Relaxed structures: Na5GaGe2

In Na5GaGe2, one Ga atom in 4 was replaced by Cd or Pb. All runs used one cell of 32 atoms, in which the atoms and the lattice relaxed.

Na5GaGe2 (P21/m), relaxed in HSE06:
{"group": "P2_1/m", "cell": {"a": 5.636, "b": 9.291, "c": 8.267, "beta": 98.15}, "sites": [["Ga", "2e", 0.3103, 0.75, 0.0942], ["Ge", "2e", 0.066, 0.75, 0.84], ["Ge", "2e", 0.4581, 0.25, 0.6455], ["Na", "2e", 0.0692, 0.75, 0.4826], ["Na", "4f", 0.1802, 0.0723, 0.8839], ["Na", "4f", 0.4043, 0.0762, 0.3115]]}

Cd substituting for Ga in Na5GaGe2 (P21/m), 1 in 4, relaxed in r2SCAN:
32
Lattice="-4.5448 0 -8.2425 6.6734 0 -8.2174 5.6091 -9.2216 0.0126" pbc="T T T"
Ga 3.76 -2.305 -15.677
Na 4.178 -5.364 -13.948
Ge 4.812 -2.305 -13.578
Na 2.026 -2.305 -12.534
Na 6.815 -7.05 -12.194
Ge 4.02 -6.911 -11.127
Na 4.668 -3.889 -10.775
Na -0.8 -0.719 -10.797
Na 4.668 -0.722 -10.775
Ge 1.629 -2.305 -9.688
Ge 7.171 -2.305 -9.478
Na 2.164 -8.561 -9.217
Na 2.211 -5.277 -9.152
Na 7.773 -5.272 -9.204
Na 7.82 -8.556 -9.139
Ga 5.019 -6.932 -9.003
Cd 2.756 -2.305 -7.451
Na -0.077 -3.902 -7.368
Na -0.077 -0.709 -7.368
Na 5.546 -3.96 -7.198
Na 5.546 -0.651 -7.198
Ge 0.459 -6.884 -6.926
Ge 6.068 -6.949 -6.914
Na 3.114 -8.468 -5.718
Na 8.514 -8.583 -5.585
Na 2.905 -5.249 -5.597
Ge 3.774 -2.305 -5.149
Na 0.934 -2.305 -4.208
Na 5.75 -6.783 -3.964
Ge 2.956 -6.921 -2.897
Na 3.745 -3.892 -2.554
Ga 3.955 -6.9 -0.773

Cd substituting for Ga in Na5GaGe2 (P21/m), 1 in 4, relaxed in PBEsol:
32
Lattice="-4.5361 0 -8.2129 6.6782 0 -8.1976 5.6071 -9.1997 0.0077" pbc="T T T"
Ga 3.779 -2.3 -15.627
Na 4.142 -5.327 -13.899
Ge 4.842 -2.3 -13.517
Na 2.058 -2.3 -12.5
Na 6.798 -7.004 -12.15
Ge 4.006 -6.891 -11.112
Na -0.789 -0.702 -10.761
Na 4.704 -3.892 -10.738
Na 4.704 -0.708 -10.738
Ge 1.617 -2.3 -9.66
Ge 7.185 -2.3 -9.473
Na 2.19 -8.543 -9.175
Na 7.797 -5.256 -9.168
Na 7.823 -8.544 -9.124
Na 2.216 -5.255 -9.132
Ga 5.025 -6.907 -8.983
Cd 2.755 -2.3 -7.427
Na -0.077 -3.903 -7.335
Na -0.077 -0.697 -7.335
Na 5.542 -3.947 -7.194
Na 5.542 -0.653 -7.194
Ge 0.477 -6.875 -6.893
Ge 6.084 -6.924 -6.885
Na 3.071 -8.472 -5.693
Na 8.526 -8.565 -5.597
Na 2.919 -5.235 -5.605
Ge 3.799 -2.3 -5.133
Na 0.966 -2.3 -4.216
Na 5.727 -6.795 -3.945
Ge 2.935 -6.908 -2.907
Na 3.747 -3.898 -2.548
Ga 3.954 -6.892 -0.778

Pb substituting for Ga in Na5GaGe2 (P21/m), 1 in 4, relaxed in r2SCAN:
32
Lattice="-4.6029 0 -8.139 6.7583 0 -8.1128 5.6806 -9.2634 0.0131" pbc="T T T"
Ga 3.938 -2.316 -15.45
Na 3.95 -5.242 -13.547
Ge 4.836 -2.316 -13.27
Na 1.992 -2.316 -12.2
Na 6.892 -6.808 -12.045
Ge 4.062 -6.884 -10.976
Na -1.112 -0.645 -10.745
Na 4.995 -3.947 -10.558
Na 4.995 -0.685 -10.558
Ge 0.978 -2.316 -9.435
Na 2.064 -5.251 -9.251
Na 7.744 -8.644 -9.238
Na 2.323 -8.524 -8.927
Ga 5.09 -6.855 -8.859
Na 8.004 -5.371 -8.914
Pb 3.013 -2.316 -7.799
Na -0.097 -4.021 -7.098
Na 5.765 -3.931 -7.113
Na 5.765 -0.701 -7.113
Na -0.097 -0.611 -7.098
Ge 0.559 -6.974 -6.835
Ge 6.239 -6.922 -6.822
Na 8.886 -8.44 -5.767
Na 3.206 -5.455 -5.78
Na 2.872 -8.653 -5.421
Ge 3.794 -2.316 -5.243
Na 0.961 -2.316 -4.254
Na 5.814 -7.087 -3.919
Ge 2.984 -7.011 -2.85
Na 3.491 -3.986 -2.606
Ge 0.696 -2.316 -1.283
Ga 4.012 -7.04 -0.733

Pb substituting for Ga in Na5GaGe2 (P21/m), 1 in 4, relaxed in PBEsol:
32
Lattice="-4.5888 0 -8.1119 6.7487 0 -8.092 5.6688 -9.2597 0.0099" pbc="T T T"
Ga 3.965 -2.315 -15.417
Na 3.916 -5.213 -13.501
Ge 4.851 -2.315 -13.216
Na 2.029 -2.315 -12.126
Na 6.863 -6.786 -12.006
Ge 4.038 -6.872 -10.962
Na -1.105 -0.615 -10.728
Na 5.019 -3.959 -10.528
Na 5.019 -0.671 -10.528
Ge 0.924 -2.315 -9.386
Na 7.727 -8.654 -9.23
Na 2.058 -5.236 -9.24
Na 2.33 -8.517 -8.899
Na 7.999 -5.373 -8.889
Ga 5.077 -6.84 -8.835
Pb 2.974 -2.315 -7.748
Na -0.105 -4.049 -7.055
Na 5.769 -3.929 -7.09
Na 5.769 -0.701 -7.09
Na -0.105 -0.581 -7.055
Ge 0.578 -6.979 -6.804
Ge 6.247 -6.911 -6.794
Na 8.876 -8.428 -5.782
Na 3.207 -5.462 -5.792
Na 2.837 -8.676 -5.399
Ge 3.834 -2.315 -5.217
Na 0.99 -2.315 -4.275
Na 5.783 -7.103 -3.904
Ge 2.959 -7.017 -2.86
Na 3.484 -4.015 -2.616
Ge 0.706 -2.315 -1.307
Ga 3.997 -7.05 -0.733

Pb substituting for Ga in Na5GaGe2 (P21/m), 1 in 4, relaxed in HSE06:
32
Lattice="-4.6193 0 -8.1602 6.7993 0 -8.1434 5.7093 -9.3517 0.0084" pbc="T T T"
Ga 4.007 -2.338 -15.534
Na 3.959 -5.277 -13.576
Ge 4.875 -2.338 -13.324
Na 2.022 -2.338 -12.215
Na 6.929 -6.867 -12.086
Ge 4.087 -6.938 -11.001
Na -1.116 -0.632 -10.793
Na 5.043 -3.989 -10.609
Na 5.043 -0.687 -10.609
Ge 0.942 -2.338 -9.435
Na 7.775 -8.736 -9.286
Na 2.066 -5.292 -9.295
Na 2.336 -8.607 -8.969
Na 8.045 -5.42 -8.96
Ga 5.112 -6.904 -8.87
Pb 2.998 -2.338 -7.82
Na -0.079 -4.089 -7.078
Na 5.812 -3.967 -7.137
Na 5.812 -0.709 -7.137
Na -0.079 -0.587 -7.078
Ge 0.59 -7.052 -6.848
Ge 6.299 -6.975 -6.839
Na 8.957 -8.499 -5.813
Na 3.248 -5.529 -5.821
Na 2.869 -8.751 -5.425
Ge 3.836 -2.338 -5.294
Na 0.985 -2.338 -4.287
Na 5.839 -7.161 -3.934
Ge 2.997 -7.09 -2.85
Na 3.503 -4.044 -2.632
Ge 0.695 -2.338 -1.305
Ga 4.022 -7.124 -0.718
